Relaxed structures: Ru9Zn7Sb8

In Ru9Zn7Sb8, one Sb atom in 8 (4-fold site) was replaced by Ge, As or Sn. All runs used one cell of 24 atoms, in which the atoms and the lattice relaxed.

Ru9Zn7Sb8 (Fm-3m), relaxed in r2SCAN:
{"group": "Fm-3m", "cell": {"a": 11.904}, "sites": [["Ru", "4a", 0, 0, 0], ["Ru", "32f", 0.1234, 0.1234, 0.3766], ["Sb", "8c", 0.25, 0.25, 0.25], ["Sb", "24e", 0, 0, 0.2263], ["Zn", "4b", 0, 0, 0.5], ["Zn", "24d", 0, 0.25, 0.25]]}

Ru9Zn7Sb8 (Fm-3m), relaxed in PBEsol:
{"group": "Fm-3m", "cell": {"a": 11.84}, "sites": [["Ru", "4a", 0, 0, 0], ["Ru", "32f", 0.1233, 0.1233, 0.3767], ["Sb", "8c", 0.25, 0.25, 0.25], ["Sb", "24e", 0, 0, 0.2254], ["Zn", "4b", 0, 0, 0.5], ["Zn", "24d", 0, 0.25, 0.25]]}

Ru9Zn7Sb8 (Fm-3m), relaxed in HSE06:
{"group": "Fm-3m", "cell": {"a": 11.868}, "sites": [["Ru", "4a", 0, 0, 0], ["Ru", "32f", 0.1233, 0.1233, 0.3767], ["Sb", "8c", 0.25, 0.25, 0.25], ["Sb", "24e", 0, 0, 0.2265], ["Zn", "4b", 0, 0, 0.5], ["Zn", "24d", 0, 0.25, 0.25]]}

Ru9Zn7Sb8 (Fm-3m), relaxed in HISS:
{"group": "Fm-3m", "cell": {"a": 11.827}, "sites": [["Ru", "4a", 0, 0, 0], ["Ru", "32f", 0.1229, 0.1229, 0.3771], ["Sb", "8c", 0.25, 0.25, 0.25], ["Sb", "24e", 0, 0, 0.2271], ["Zn", "4b", 0, 0, 0.5], ["Zn", "24d", 0, 0.25, 0.25]]}

Ge substituting for Sb (4-fold site) in Ru9Zn7Sb8 (Fm-3m), 1 in 8, relaxed in r2SCAN:
{"group": "F-43m", "cell": {"a": 11.845}, "sites": [["Ge", "4d", 0.25, 0.25, 0.75], ["Ru", "4a", 0, 0, 0], ["Ru", "16e", 0.1224, 0.1224, 0.3776], ["Ru", "16e", 0.1263, 0.1263, 0.6263], ["Sb", "4c", 0.25, 0.25, 0.25], ["Sb", "24f", 0, 0, 0.2257], ["Zn", "4b", 0, 0, 0.5], ["Zn", "24g", 0.0015, 0.25, 0.75]]}

Ge substituting for Sb (4-fold site) in Ru9Zn7Sb8 (Fm-3m), 1 in 8, relaxed in PBEsol:
{"group": "F-43m", "cell": {"a": 11.785}, "sites": [["Ge", "4d", 0.25, 0.25, 0.75], ["Ru", "4a", 0, 0, 0], ["Ru", "16e", 0.1223, 0.1223, 0.3777], ["Ru", "16e", 0.1261, 0.1261, 0.6261], ["Sb", "4c", 0.25, 0.25, 0.25], ["Sb", "24f", 0, 0, 0.2248], ["Zn", "4b", 0, 0, 0.5], ["Zn", "24g", 0.0015, 0.25, 0.75]]}

Ge substituting for Sb (4-fold site) in Ru9Zn7Sb8 (Fm-3m), 1 in 8, relaxed in HSE06:
{"group": "F-43m", "cell": {"a": 11.812}, "sites": [["Ge", "4d", 0.25, 0.25, 0.75], ["Ru", "4a", 0, 0, 0], ["Ru", "16e", 0.1223, 0.1223, 0.3777], ["Ru", "16e", 0.1256, 0.1256, 0.6256], ["Sb", "4c", 0.25, 0.25, 0.25], ["Sb", "24f", 0, 0, 0.2258], ["Zn", "4b", 0, 0, 0.5], ["Zn", "24g", 0.0016, 0.25, 0.75]]}

Ge substituting for Sb (4-fold site) in Ru9Zn7Sb8 (Fm-3m), 1 in 8, relaxed in HISS:
{"group": "F-43m", "cell": {"a": 11.77}, "sites": [["Ge", "4d", 0.25, 0.25, 0.75], ["Ru", "4a", 0, 0, 0], ["Ru", "16e", 0.1223, 0.1223, 0.3777], ["Ru", "16e", 0.1249, 0.1249, 0.6249], ["Sb", "4c", 0.25, 0.25, 0.25], ["Sb", "24f", 0, 0, 0.2263], ["Zn", "4b", 0, 0, 0.5], ["Zn", "24g", 0.0022, 0.25, 0.75]]}

As substituting for Sb (4-fold site) in Ru9Zn7Sb8 (Fm-3m), 1 in 8, relaxed in r2SCAN:
{"group": "F-43m", "cell": {"a": 11.838}, "sites": [["As", "4d", 0.25, 0.25, 0.75], ["Ru", "4a", 0, 0, 0], ["Ru", "16e", 0.1219, 0.1219, 0.3781], ["Ru", "16e", 0.1286, 0.1286, 0.6286], ["Sb", "4c", 0.25, 0.25, 0.25], ["Sb", "24f", 0, 0, 0.2258], ["Zn", "4b", 0, 0, 0.5], ["Zn", "24g", 0.0013, 0.25, 0.25]]}

As substituting for Sb (4-fold site) in Ru9Zn7Sb8 (Fm-3m), 1 in 8, relaxed in PBEsol:
{"group": "F-43m", "cell": {"a": 11.778}, "sites": [["As", "4d", 0.25, 0.25, 0.75], ["Ru", "4a", 0, 0, 0], ["Ru", "16e", 0.1218, 0.1218, 0.3782], ["Ru", "16e", 0.1284, 0.1284, 0.6284], ["Sb", "4c", 0.25, 0.25, 0.25], ["Sb", "24f", 0, 0, 0.2249], ["Zn", "4b", 0, 0, 0.5], ["Zn", "24g", 0.0011, 0.25, 0.25]]}

As substituting for Sb (4-fold site) in Ru9Zn7Sb8 (Fm-3m), 1 in 8, relaxed in HSE06:
{"group": "F-43m", "cell": {"a": 11.801}, "sites": [["As", "4d", 0.25, 0.25, 0.75], ["Ru", "4a", 0, 0, 0], ["Ru", "16e", 0.1219, 0.1219, 0.3781], ["Ru", "16e", 0.1282, 0.1282, 0.6282], ["Sb", "4c", 0.25, 0.25, 0.25], ["Sb", "24f", 0, 0, 0.2259], ["Zn", "4b", 0, 0, 0.5], ["Zn", "24g", 0.001, 0.25, 0.25]]}

As substituting for Sb (4-fold site) in Ru9Zn7Sb8 (Fm-3m), 1 in 8, relaxed in HISS:
{"group": "F-43m", "cell": {"a": 11.757}, "sites": [["As", "4d", 0.25, 0.25, 0.75], ["Ru", "4a", 0, 0, 0], ["Ru", "16e", 0.122, 0.122, 0.378], ["Ru", "16e", 0.1274, 0.1274, 0.6274], ["Sb", "4c", 0.25, 0.25, 0.25], ["Sb", "24f", 0, 0, 0.2262], ["Zn", "4b", 0, 0, 0.5], ["Zn", "24g", 0.0006, 0.25, 0.25]]}

Sn substituting for Sb (4-fold site) in Ru9Zn7Sb8 (Fm-3m), 1 in 8, relaxed in r2SCAN:
{"group": "F-43m", "cell": {"a": 11.914}, "sites": [["Ru", "4a", 0, 0, 0], ["Ru", "16e", 0.1214, 0.1214, 0.6214], ["Ru", "16e", 0.1237, 0.1237, 0.3763], ["Sb", "4c", 0.25, 0.25, 0.25], ["Sb", "24f", 0, 0, 0.2262], ["Sn", "4d", 0.25, 0.25, 0.75], ["Zn", "4b", 0, 0, 0.5], ["Zn", "24g", 0.0025, 0.25, 0.75]]}

Sn substituting for Sb (4-fold site) in Ru9Zn7Sb8 (Fm-3m), 1 in 8, relaxed in PBEsol:
{"group": "F-43m", "cell": {"a": 11.85}, "sites": [["Ru", "4a", 0, 0, 0], ["Ru", "16e", 0.1213, 0.1213, 0.6213], ["Ru", "16e", 0.1237, 0.1237, 0.3763], ["Sb", "4c", 0.25, 0.25, 0.25], ["Sb", "24f", 0, 0, 0.2253], ["Sn", "4d", 0.25, 0.25, 0.75], ["Zn", "4b", 0, 0, 0.5], ["Zn", "24g", 0.0024, 0.25, 0.75]]}

Sn substituting for Sb (4-fold site) in Ru9Zn7Sb8 (Fm-3m), 1 in 8, relaxed in HSE06:
{"group": "F-43m", "cell": {"a": 11.882}, "sites": [["Ru", "4a", 0, 0, 0], ["Ru", "16e", 0.1212, 0.1212, 0.6212], ["Ru", "16e", 0.1234, 0.1234, 0.3766], ["Sb", "4c", 0.25, 0.25, 0.25], ["Sb", "24f", 0, 0, 0.2265], ["Sn", "4d", 0.25, 0.25, 0.75], ["Zn", "4b", 0, 0, 0.5], ["Zn", "24g", 0.0022, 0.25, 0.75]]}

Sn substituting for Sb (4-fold site) in Ru9Zn7Sb8 (Fm-3m), 1 in 8, relaxed in HISS:
{"group": "F-43m", "cell": {"a": 11.839}, "sites": [["Ru", "4a", 0, 0, 0], ["Ru", "16e", 0.1211, 0.1211, 0.6211], ["Ru", "16e", 0.1231, 0.1231, 0.3769], ["Sb", "4c", 0.25, 0.25, 0.25], ["Sb", "24f", 0, 0, 0.227], ["Sn", "4d", 0.25, 0.25, 0.75], ["Zn", "4b", 0, 0, 0.5], ["Zn", "24g", 0.0022, 0.25, 0.75]]}
